SrGaP2O8 (C2/m)

SrGaP2O8 was derived from BaGaP2O8 (C2/m) by replacing Ba by Sr.

How was it computed?
VASP relaxed the cell in r2SCAN, with PBE PAW potentials (O, P, Ga_d, Sr_sv), a 520 eV cutoff, Gaussian smearing of 0.1 eV. A copy was also relaxed with PBEsol (VASP) and the machine-learned potential MACE-MPA-0.

Computing times, on virtual CPUs of a shared Intel Xeon server
Method | k-points | One run
r2SCAN (VASP) | 7×7×4 | 3.4 min on 4 CPUs
PBEsol (VASP) | 7×7×4 | 3.7 min on 2 CPUs
LAK (VASP) | 7×7×4 | 4.6 min on 4 CPUs
OFR2 (VASP) | 7×7×4 | 2.1 min on 4 CPUs
MACE-MPA-0 | n/a | under 1 s on 1 CPU
One run is the wall time to compute the 12-atom cell from scratch, at fixed geometry with those k-points, plus any analysis of its bands, orbitals and charges, which differs between methods.

The formation energy's elemental references include orthorhombic P. Optical values are for the mean permittivity over polarisations, from direct transitions, broadened by 0.1 eV or more, and lack excitons, local fields and phonons. They have a k-mesh of their own (10×10×6), which can leave them a few per cent off. In tests on transparent crystals, the index at 589 nm was typically 11% too high in PBEsol and 6% too high in r2SCAN. In tests on known crystals, the index and extinction at 193 nm were typically 0.1 off, and at times 0.6.

What does the calculation predict?
Formation energy (eV/atom): r2SCAN gives −2.495, PBEsol gives −2.350, MACE-MPA-0 gives −2.435
Volume per atom (Å³): r2SCAN gives 12.67, PBEsol gives 12.67, MACE-MPA-0 gives 13.35
Reflectance at 589 nm (%): r2SCAN gives 2.7, PBEsol gives 3.6
Refractive index at 589 nm: r2SCAN gives 1.32, PBEsol gives 1.42
Extinction coefficient at 193 nm: r2SCAN gives 0.00, PBEsol gives 0.10
Bulk modulus (GPa): MACE-MPA-0 gives 63

It has no band gap in r2SCAN, and the states at the Fermi level are mainly O p. The hybrid HSE06 in the program VASP has no result, as it failed a test of convergence.

What is known of its stability?
At 0 K, MACE-MPA-0 finds it unstable, with imaginary vibration at the zone centre (down to 49i cm⁻¹).

Where are the atoms?
The crystal is monoclinic (C2/m). Its primitive cell in extended XYZ format, in Å:
12
Lattice="3.9915 -2.5868 0.0176 3.9915 2.5868 0.0176 -0.4469 0 7.3587" pbc="T T T"
O 1.654 0 4.079
O 5.882 0 3.315
O 2.02 0 6.642
O 5.517 0 0.752
O 4.023 -1.261 2.256
O 3.514 1.261 5.138
O 3.514 -1.261 5.138
O 4.023 1.261 2.256
P 2.63 0 5.248
P 4.906 0 2.146
Ga -0.223 0 3.679
Sr 0 0 0